Relaxed structures: BaMgIn3

In BaMgIn3, every Mg atom was replaced by Al or Cd. Each began in the structure of BaMgIn3, and the atoms and the lattice relaxed within its symmetry.

BaMgIn3 (I4mm), relaxed in PBEsol (our DFT code):
{"group": "I4mm", "cell": {"a": 4.798, "c": 12.434}, "sites": [["Ba", "2a", 0, 0, 0.0007], ["In", "2a", 0, 0, 0.3905], ["In", "4b", 0, 0.5, 0.2493], ["Mg", "2a", 0, 0, 0.6166]]}

BaMgIn3 (I4mm), relaxed in WC (GPAW):
{"group": "I4mm", "cell": {"a": 4.807, "c": 12.357}, "sites": [["Ba", "2a", 0, 0, 0.0006], ["In", "2a", 0, 0, 0.39], ["In", "4b", 0, 0.5, 0.2493], ["Mg", "2a", 0, 0, 0.6171]]}

BaMgIn3 (I4mm), relaxed in MS-B86bl (VASP):
{"group": "I4mm", "cell": {"a": 4.893, "c": 12.55}, "sites": [["Ba", "2a", 0, 0, 0.9999], ["In", "2a", 0, 0, 0.3895], ["In", "4b", 0, 0.5, 0.2494], ["Mg", "2a", 0, 0, 0.618]]}

BaMgIn3 (I4mm), relaxed in r2SCAN+rVV10 (our DFT code):
{"group": "I4mm", "cell": {"a": 4.824, "c": 12.5}, "sites": [["Ba", "2a", 0, 0, 0.001], ["In", "2a", 0, 0, 0.3902], ["In", "4b", 0, 0.5, 0.249], ["Mg", "2a", 0, 0, 0.617]]}

BaMgIn3 (I4mm), relaxed in HSE06 (our DFT code):
{"group": "I4mm", "cell": {"a": 4.84, "c": 12.677}, "sites": [["Ba", "2a", 0, 0, 0.001], ["In", "2a", 0, 0, 0.3905], ["In", "4b", 0, 0.5, 0.2496], ["Mg", "2a", 0, 0, 0.6157]]}

BaMgIn3 (I4mm), relaxed in HSEsol (our DFT code):
{"group": "I4mm", "cell": {"a": 4.769, "c": 12.544}, "sites": [["Ba", "2a", 0, 0, 0.0011], ["In", "2a", 0, 0, 0.3903], ["In", "4b", 0, 0.5, 0.2498], ["Mg", "2a", 0, 0, 0.6152]]}

BaAlIn3 (I4mm), relaxed in PBEsol (our DFT code):
{"group": "I4mm", "cell": {"a": 4.853, "c": 11.632}, "sites": [["Al", "2a", 0, 0, 0.6218], ["Ba", "2a", 0, 0, 0.0011], ["In", "2a", 0, 0, 0.391], ["In", "4b", 0, 0.5, 0.2462]]}

BaAlIn3 (I4mm), relaxed in WC (GPAW):
{"group": "I4mm", "cell": {"a": 4.86, "c": 11.591}, "sites": [["Al", "2a", 0, 0, 0.6224], ["Ba", "2a", 0, 0, 0.0009], ["In", "2a", 0, 0, 0.3906], ["In", "4b", 0, 0.5, 0.2462]]}

BaAlIn3 (I4mm), relaxed in r2SCAN+rVV10 (our DFT code):
{"group": "I4mm", "cell": {"a": 4.877, "c": 11.703}, "sites": [["Al", "2a", 0, 0, 0.6218], ["Ba", "2a", 0, 0, 0.0007], ["In", "2a", 0, 0, 0.3909], ["In", "4b", 0, 0.5, 0.2464]]}

BaAlIn3 (I4mm), relaxed in HSE06 (our DFT code):
{"group": "I4mm", "cell": {"a": 4.919, "c": 11.758}, "sites": [["Al", "2a", 0, 0, 0.622], ["Ba", "2a", 0, 0, 0.0016], ["In", "2a", 0, 0, 0.3906], ["In", "4b", 0, 0.5, 0.2461]]}

BaAlIn3 (I4mm), relaxed in HSEsol (our DFT code):
{"group": "I4mm", "cell": {"a": 4.852, "c": 11.626}, "sites": [["Al", "2a", 0, 0, 0.6216], ["Ba", "2a", 0, 0, 0.0017], ["In", "2a", 0, 0, 0.3903], ["In", "4b", 0, 0.5, 0.2464]]}

BaCdIn3 (I4mm), relaxed in PBEsol (our DFT code):
{"group": "I4mm", "cell": {"a": 4.812, "c": 12.265}, "sites": [["Ba", "2a", 0, 0, 0.0026], ["Cd", "2a", 0, 0, 0.6162], ["In", "2a", 0, 0, 0.3899], ["In", "4b", 0, 0.5, 0.2488]]}

BaCdIn3 (I4mm), relaxed in WC (GPAW):
{"group": "I4mm", "cell": {"a": 4.818, "c": 12.19}, "sites": [["Ba", "2a", 0, 0, 0.0024], ["Cd", "2a", 0, 0, 0.6167], ["In", "2a", 0, 0, 0.3895], ["In", "4b", 0, 0.5, 0.2488]]}

BaCdIn3 (I4mm), relaxed in MS-B86bl (VASP):
{"group": "I4mm", "cell": {"a": 4.897, "c": 12.391}, "sites": [["Ba", "2a", 0, 0, 0.0023], ["Cd", "2a", 0, 0, 0.6169], ["In", "2a", 0, 0, 0.3892], ["In", "4b", 0, 0.5, 0.249]]}

BaCdIn3 (I4mm), relaxed in r2SCAN+rVV10 (our DFT code):
{"group": "I4mm", "cell": {"a": 4.824, "c": 12.378}, "sites": [["Ba", "2a", 0, 0, 0.0033], ["Cd", "2a", 0, 0, 0.6156], ["In", "2a", 0, 0, 0.3895], ["In", "4b", 0, 0.5, 0.249]]}

BaCdIn3 (I4mm), relaxed in HSE06 (our DFT code):
{"group": "I4mm", "cell": {"a": 4.849, "c": 12.587}, "sites": [["Ba", "2a", 0, 0, 0.0024], ["Cd", "2a", 0, 0, 0.6145], ["In", "2a", 0, 0, 0.3901], ["In", "4b", 0, 0.5, 0.2496]]}

BaCdIn3 (I4mm), relaxed in HSEsol (our DFT code):
{"group": "I4mm", "cell": {"a": 4.771, "c": 12.416}, "sites": [["Ba", "2a", 0, 0, 0.0022], ["Cd", "2a", 0, 0, 0.6145], ["In", "2a", 0, 0, 0.3906], ["In", "4b", 0, 0.5, 0.2495]]}

BaAlIn3 (I4mm), held on the lattice of BaMgIn3, relaxed in r2SCAN (our DFT code):
{"group": "I4mm", "cell": {"a": 4.864, "c": 12.538}, "sites": [["Al", "2a", 0, 0, 0.6207], ["Ba", "2a", 0, 0, 0.0018], ["In", "2a", 0, 0, 0.3911], ["In", "4b", 0, 0.5, 0.2464]]}

BaAlIn3 (I4mm), held on the lattice of BaMgIn3, relaxed in PBEsol (our DFT code):
{"group": "I4mm", "cell": {"a": 4.798, "c": 12.434}, "sites": [["Al", "2a", 0, 0, 0.619], ["Ba", "2a", 0, 0, 0.0027], ["In", "2a", 0, 0, 0.392], ["In", "4b", 0, 0.5, 0.2463]]}

BaAlIn3 (I4mm), held on the lattice of BaMgIn3, relaxed in WC (GPAW):
{"group": "I4mm", "cell": {"a": 4.807, "c": 12.358}, "sites": [["Al", "2a", 0, 0, 0.6196], ["Ba", "2a", 0, 0, 0.0022], ["In", "2a", 0, 0, 0.3918], ["In", "4b", 0, 0.5, 0.2464]]}

BaAlIn3 (I4mm), held on the lattice of BaMgIn3, relaxed in r2SCAN+rVV10 (our DFT code):
{"group": "I4mm", "cell": {"a": 4.824, "c": 12.501}, "sites": [["Al", "2a", 0, 0, 0.6201], ["Ba", "2a", 0, 0, 0.0018], ["In", "2a", 0, 0, 0.3914], ["In", "4b", 0, 0.5, 0.2465]]}

BaAlIn3 (I4mm), held on the lattice of BaMgIn3, relaxed in HSE06 (our DFT code):
{"group": "I4mm", "cell": {"a": 4.839, "c": 12.681}, "sites": [["Al", "2a", 0, 0, 0.6194], ["Ba", "2a", 0, 0, 0.0035], ["In", "2a", 0, 0, 0.3909], ["In", "4b", 0, 0.5, 0.2462]]}

BaAlIn3 (I4mm), held on the lattice of BaMgIn3, relaxed in HSEsol (our DFT code):
{"group": "I4mm", "cell": {"a": 4.767, "c": 12.551}, "sites": [["Al", "2a", 0, 0, 0.619], ["Ba", "2a", 0, 0, 0.0033], ["In", "2a", 0, 0, 0.3909], ["In", "4b", 0, 0.5, 0.2466]]}
